Relaxed structures: LaS

Biaxial strain was applied to LaS in the (001) plane. Positive strain is tensile. The atoms and the rest of the lattice relaxed, so that the only stress is the imposed one.

LaS (Fm-3m), relaxed in RPBE (SIESTA):
{"group": "Fm-3m", "cell": {"a": 5.95}, "sites": [["La", "4a", 0, 0, 0], ["S", "4b", 0, 0, 0.5]]}

LaS (Fm-3m), +1% biaxial strain in the (001) plane, relaxed in PBEsol (our DFT code):
{"group": "I4/mmm", "cell": {"a": 4.146, "c": 5.794}, "sites": [["La", "2a", 0, 0, 0], ["S", "2b", 0, 0, 0.5]]}

LaS (Fm-3m), +1% biaxial strain in the (001) plane, relaxed in PBE+D3(BJ) (Quantum ESPRESSO):
{"group": "I4/mmm", "cell": {"a": 4.152, "c": 5.803}, "sites": [["La", "2a", 0, 0, 0], ["S", "2b", 0, 0, 0.5]]}

LaS (Fm-3m), +1% biaxial strain in the (001) plane, relaxed in r2SCAN (our DFT code):
{"group": "I4/mmm", "cell": {"a": 4.206, "c": 5.875}, "sites": [["La", "2a", 0, 0, 0], ["S", "2b", 0, 0, 0.5]]}

LaS (Fm-3m), +2% biaxial strain in the (001) plane, relaxed in PBEsol (our DFT code):
{"group": "I4/mmm", "cell": {"a": 4.187, "c": 5.782}, "sites": [["La", "2a", 0, 0, 0], ["S", "2b", 0, 0, 0.5]]}

LaS (Fm-3m), +3% biaxial strain in the (001) plane, relaxed in PBEsol (our DFT code):
{"group": "I4/mmm", "cell": {"a": 4.228, "c": 5.769}, "sites": [["La", "2a", 0, 0, 0], ["S", "2b", 0, 0, 0.5]]}

LaS (Fm-3m), +3% biaxial strain in the (001) plane, relaxed in PBE+D3(BJ) (Quantum ESPRESSO):
{"group": "I4/mmm", "cell": {"a": 4.234, "c": 5.78}, "sites": [["La", "2a", 0, 0, 0], ["S", "2b", 0, 0, 0.5]]}

LaS (Fm-3m), +3% biaxial strain in the (001) plane, relaxed in r2SCAN (our DFT code):
{"group": "I4/mmm", "cell": {"a": 4.289, "c": 5.846}, "sites": [["La", "2a", 0, 0, 0], ["S", "2b", 0, 0, 0.5]]}

LaS (Fm-3m), +3% biaxial strain in the (001) plane, relaxed in RPBE (SIESTA):
{"group": "I4/mmm", "cell": {"a": 4.333, "c": 5.905}, "sites": [["La", "2a", 0, 0, 0], ["S", "2b", 0, 0, 0.5]]}

LaS (Fm-3m), +3% biaxial strain in the (001) plane, other dimensions held, relaxed in PBEsol (our DFT code):
{"group": "I4/mmm", "cell": {"a": 4.228, "c": 5.806}, "sites": [["La", "2a", 0, 0, 0], ["S", "2b", 0, 0, 0.5]]}

LaS (Fm-3m), +3% biaxial strain in the (001) plane, other dimensions held, relaxed in PBE+D3(BJ) (Quantum ESPRESSO):
{"group": "I4/mmm", "cell": {"a": 4.234, "c": 5.813}, "sites": [["La", "2a", 0, 0, 0], ["S", "2b", 0, 0, 0.5]]}

LaS (Fm-3m), +3% biaxial strain in the (001) plane, other dimensions held, relaxed in r2SCAN (our DFT code):
{"group": "I4/mmm", "cell": {"a": 4.289, "c": 5.889}, "sites": [["La", "2a", 0, 0, 0], ["S", "2b", 0, 0, 0.5]]}
